Relaxed structures: LaTaO4

In LaTaO4, one Ta atom in 4 was replaced by Co, Pt or Au. All runs used one cell of 24 atoms, in which the atoms and the lattice relaxed.

LaTaO4 (Cmc21), relaxed in vdW-DF3-opt1 (Quantum ESPRESSO):
{"group": "Cmc2_1", "cell": {"a": 3.956, "b": 14.588, "c": 5.627}, "sites": [["La", "4a", 0, 0.1699, 0.4884], ["O", "4a", 0, 0.0862, 0.0685], ["O", "4a", 0, 0.2996, 0.7431], ["O", "4a", 0, 0.3354, 0.2666], ["O", "4a", 0, 0.4674, 0.8827], ["Ta", "4a", 0, 0.414, 0.5368]]}

Co substituting for Ta in LaTaO4 (Cmc21), 1 in 4, spin-polarized, relaxed in HSE06 (our DFT code):
24
Lattice="-3.8894 0.1087 5.5514 -3.9158 -0.1037 -5.5699 -1.9471 -7.3022 -0.1438" pbc="T T T"
O -5.86 -6.168 -5.084
La -5.857 -4.719 -2.914
Ta -5.705 -1.248 -2.548
O -3.88 -1.022 -2.32
O -3.854 -5.147 -1.594
O -7.874 -4.912 -1.455
O -2.148 -2.804 -1.46
O -5.723 -2.885 -1.365
O -6.138 -0.452 -0.726
O -1.699 -0.503 -0.694
La -7.828 -2.384 -0.185
O -5.883 -6.206 0.01
Ta -3.865 -6.075 0.013
Ta -7.821 -6.041 0.031
La -3.893 -2.077 0.202
O -3.916 -4.33 1.061
O -7.77 -4.482 1.2
O -1.803 -2.376 1.542
O -6 -2.304 1.56
O -4.173 -6.852 1.924
O -7.565 -7.125 1.978
La -5.821 -4.524 2.561
O -3.966 -1.699 2.954
Co -5.792 -1.233 3.032

Co substituting for Ta in LaTaO4 (Cmc21), 1 in 4, spin-polarized, relaxed in PBEsol (our DFT code):
24
Lattice="-3.875 0.1209 5.5078 -3.9052 -0.1187 -5.5289 -1.9434 -7.2115 -0.1628" pbc="T T T"
O -5.855 -6.146 -5.015
La -5.847 -4.725 -2.86
Ta -5.688 -1.257 -2.536
O -3.847 -0.974 -2.339
O -3.811 -5.067 -1.621
O -2.184 -2.784 -1.453
O -7.88 -4.81 -1.438
O -5.672 -2.879 -1.348
O -6.124 -0.466 -0.715
O -1.676 -0.504 -0.72
La -7.802 -2.393 -0.199
O -5.856 -6.107 -0.09
Ta -3.848 -5.99 -0.003
Ta -7.805 -5.985 0.058
La -3.899 -1.993 0.242
O -3.889 -4.252 1.028
O -7.764 -4.4 1.199
O -1.802 -2.357 1.51
O -5.986 -2.28 1.518
O -7.496 -6.985 1.908
O -4.232 -6.738 1.905
La -5.789 -4.503 2.504
O -3.943 -1.692 2.916
Co -5.77 -1.228 3.012

Co substituting for Ta in LaTaO4 (Cmc21), 1 in 4, spin-polarized, relaxed in r2SCAN (our DFT code):
24
Lattice="-3.8967 0.1205 5.5574 -3.9263 -0.1158 -5.5782 -1.9517 -7.2452 -0.1613" pbc="T T T"
O -5.882 -6.169 -5.09
La -5.872 -4.757 -2.885
Ta -5.717 -1.259 -2.56
O -3.882 -0.969 -2.361
O -3.836 -5.092 -1.613
O -2.19 -2.783 -1.479
O -7.918 -4.849 -1.445
O -5.711 -2.884 -1.371
O -6.141 -0.457 -0.729
O -1.701 -0.499 -0.716
La -7.841 -2.375 -0.185
O -5.89 -6.136 -0.064
Ta -7.846 -6.006 0.044
Ta -3.868 -6.017 -0.001
La -3.916 -2.01 0.235
O -3.91 -4.284 1.044
O -7.802 -4.437 1.205
O -1.806 -2.36 1.535
O -6.017 -2.287 1.543
O -7.55 -7.029 1.94
O -4.227 -6.782 1.914
La -5.826 -4.534 2.535
O -3.971 -1.685 2.955
Co -5.801 -1.228 3.033

Pt substituting for Ta in LaTaO4 (Cmc21), 1 in 4, spin-polarized, relaxed in HSE06 (our DFT code):
24
Lattice="-3.9058 0.1051 5.6114 -3.9033 -0.0602 -5.6103 -1.9107 -7.3672 -0.1083" pbc="T T T"
O -5.844 -6.179 -5.106
La -5.845 -4.692 -2.888
Ta -5.786 -1.226 -2.546
O -3.903 -0.998 -2.338
O -3.848 -5.236 -1.57
O -7.873 -4.918 -1.43
O -2.166 -2.928 -1.396
O -5.691 -2.88 -1.343
O -6.096 -0.406 -0.689
O -1.792 -0.51 -0.608
La -7.812 -2.403 -0.101
O -5.872 -6.126 0.083
Ta -3.877 -6.083 0.085
Ta -7.834 -6.043 0.07
La -3.905 -2.139 0.191
O -3.897 -4.376 1.131
O -7.805 -4.463 1.251
O -5.97 -2.336 1.536
O -1.81 -2.398 1.592
O -7.431 -6.98 2.01
O -4.14 -6.928 1.983
La -5.853 -4.624 2.605
O -3.9 -1.64 3.091
Pt -5.835 -1.199 3.142

Pt substituting for Ta in LaTaO4 (Cmc21), 1 in 4, spin-polarized, relaxed in PBEsol (our DFT code):
24
Lattice="-3.9045 0.1092 5.5652 -3.8982 -0.0751 -5.5612 -1.9185 -7.2687 -0.1206" pbc="T T T"
O -5.854 -6.111 -5.017
La -5.837 -4.708 -2.811
Ta -5.758 -1.228 -2.52
O -3.889 -0.907 -2.314
O -3.806 -5.141 -1.585
O -7.886 -4.809 -1.39
O -2.222 -2.909 -1.366
O -5.654 -2.855 -1.321
O -6.167 -0.42 -0.695
O -1.735 -0.51 -0.619
O -5.856 -6.041 -0.057
La -7.824 -2.443 -0.142
Ta -7.83 -6.001 0.128
Ta -3.872 -5.978 0.079
La -3.903 -2.045 0.261
O -3.904 -4.282 1.116
O -7.795 -4.384 1.265
O -6.004 -2.309 1.504
O -1.797 -2.373 1.564
O -7.398 -6.874 1.927
O -4.227 -6.806 1.966
La -5.833 -4.626 2.585
O -3.912 -1.708 2.98
Pt -5.833 -1.201 3.107

Pt substituting for Ta in LaTaO4 (Cmc21), 1 in 4, spin-polarized, relaxed in r2SCAN (our DFT code):
24
Lattice="-3.9204 0.11 5.6141 -3.9161 -0.0703 -5.6116 -1.9218 -7.3087 -0.1187" pbc="T T T"
O -5.873 -6.154 -5.089
La -5.862 -4.735 -2.843
Ta -5.786 -1.231 -2.549
O -3.914 -0.91 -2.347
O -3.834 -5.184 -1.578
O -7.916 -4.85 -1.399
O -2.223 -2.911 -1.397
O -5.682 -2.864 -1.346
O -6.156 -0.412 -0.702
O -1.769 -0.508 -0.619
La -7.852 -2.423 -0.126
O -5.885 -6.082 -0.011
Ta -7.866 -6.021 0.107
Ta -3.889 -6.019 0.083
La -3.918 -2.065 0.241
O -3.913 -4.323 1.123
O -7.832 -4.422 1.266
O -6.018 -2.314 1.526
O -1.802 -2.376 1.587
O -7.432 -6.904 1.965
O -4.21 -6.853 1.983
La -5.864 -4.641 2.611
O -3.923 -1.685 3.034
Pt -5.857 -1.19 3.131

Au substituting for Ta in LaTaO4 (Cmc21), 1 in 4, relaxed in HSE06 (our DFT code):
24
Lattice="-3.9109 0.0875 5.6147 -3.9029 -0.0685 -5.609 -1.9359 -7.323 -0.1002" pbc="T T T"
O -5.859 -6.148 -5.066
La -5.833 -4.735 -2.812
Ta -5.731 -1.217 -2.545
O -3.878 -0.875 -2.347
O -3.791 -5.198 -1.582
O -7.89 -4.878 -1.382
O -2.228 -2.913 -1.388
O -5.654 -2.845 -1.345
O -6.175 -0.4 -0.77
O -1.711 -0.531 -0.63
O -5.847 -6.071 -0.072
La -7.832 -2.507 -0.137
Ta -3.881 -6.025 0.07
Ta -7.842 -6.078 0.159
La -3.903 -2.074 0.292
O -3.91 -4.355 1.131
O -7.797 -4.448 1.269
O -6.018 -2.337 1.525
O -1.805 -2.394 1.61
O -7.379 -6.977 1.87
O -4.233 -6.919 1.947
La -5.832 -4.711 2.621
O -3.945 -1.771 3.012
Au -5.836 -1.228 3.127

Au substituting for Ta in LaTaO4 (Cmc21), 1 in 4, relaxed in PBEsol (our DFT code):
24
Lattice="-3.8995 0.0945 5.5948 -3.8867 -0.066 -5.586 -1.9199 -7.2591 -0.1028" pbc="T T T"
O -5.831 -6.118 -4.986
La -5.808 -4.702 -2.78
Ta -5.708 -1.202 -2.528
O -3.859 -0.793 -2.327
O -3.749 -5.18 -1.613
O -7.872 -4.801 -1.38
O -2.264 -2.908 -1.359
O -5.605 -2.821 -1.32
O -6.212 -0.39 -0.773
O -1.68 -0.543 -0.599
O -5.823 -5.995 -0.123
La -7.812 -2.479 -0.14
Ta -3.856 -5.956 0.073
Ta -7.817 -6.014 0.158
La -3.883 -1.99 0.316
O -3.877 -4.286 1.115
O -7.781 -4.395 1.28
O -6.008 -2.322 1.497
O -1.787 -2.384 1.604
O -7.25 -6.936 1.826
O -4.255 -6.85 1.93
La -5.799 -4.642 2.592
O -3.915 -1.822 2.983
Au -5.81 -1.213 3.121

Au substituting for Ta in LaTaO4 (Cmc21), 1 in 4, relaxed in r2SCAN (our DFT code):
24
Lattice="-3.9166 0.0915 5.6384 -3.9062 -0.0679 -5.6311 -1.9337 -7.2925 -0.1029" pbc="T T T"
O -5.862 -6.151 -5.057
La -5.838 -4.748 -2.8
Ta -5.733 -1.211 -2.554
O -3.885 -0.799 -2.357
O -3.774 -5.204 -1.605
O -7.907 -4.844 -1.383
O -2.272 -2.913 -1.378
O -5.633 -2.834 -1.348
O -6.208 -0.396 -0.78
O -1.702 -0.537 -0.613
O -5.851 -6.04 -0.108
La -7.846 -2.482 -0.134
Ta -3.882 -5.986 0.073
Ta -7.86 -6.048 0.156
La -3.906 -2.001 0.311
O -3.902 -4.32 1.119
O -7.816 -4.428 1.28
O -6.038 -2.331 1.522
O -1.796 -2.379 1.619
O -7.318 -6.961 1.846
O -4.261 -6.884 1.95
La -5.833 -4.684 2.622
O -3.939 -1.807 3.02
Au -5.841 -1.219 3.144

Au substituting for Ta in LaTaO4 (Cmc21), 1 in 4, relaxed in vdW-DF3-opt1 (Quantum ESPRESSO):
24
Lattice="-3.9096 0.0988 5.6281 -3.895 -0.066 -5.618 -1.9203 -7.2318 -0.1062" pbc="T T T"
O -5.84 -6.124 -4.988
O -5.677 -2.438 -4.003
La -5.818 -4.723 -2.777
Ta -5.717 -1.2 -2.541
O -3.872 -0.716 -2.34
O -3.737 -5.189 -1.635
O -7.896 -4.772 -1.384
O -2.304 -2.906 -1.361
O -5.59 -2.81 -1.329
O -6.25 -0.388 -0.783
O -1.682 -0.553 -0.583
O -5.833 -5.967 -0.151
La -7.837 -2.455 -0.14
Ta -3.859 -5.924 0.077
Ta -7.841 -5.987 0.154
La -3.891 -1.931 0.331
O -3.873 -4.254 1.109
O -7.807 -4.377 1.29
O -6.033 -2.31 1.498
O -7.201 -6.919 1.804
O -4.281 -6.815 1.939
La -5.807 -4.623 2.596
O -3.922 -1.845 3.002
Au -5.827 -1.199 3.14
